Relaxed structures: Cs2PbSnBr6

In Cs2PbSnBr6, a fraction x of the Br atoms was replaced by Cl. Every composition used one cell of 10 atoms with 6 of these sites, and the atoms and the lattice relaxed.

Cs2PbSnBr6 (P4/mmm), unstable to distortion according to a learned potential, relaxed in PBEsol (GPAW):
{"group": "P4/mmm", "cell": {"a": 8.224, "c": 5.835}, "sites": [["Br", "1a", 0, 0, 0], ["Br", "1c", 0.5, 0.5, 0], ["Br", "4k", 0.2527, 0.2527, 0.5], ["Cs", "2f", 0, 0.5, 0], ["Pb", "1b", 0, 0, 0.5], ["Sn", "1d", 0.5, 0.5, 0.5]]}
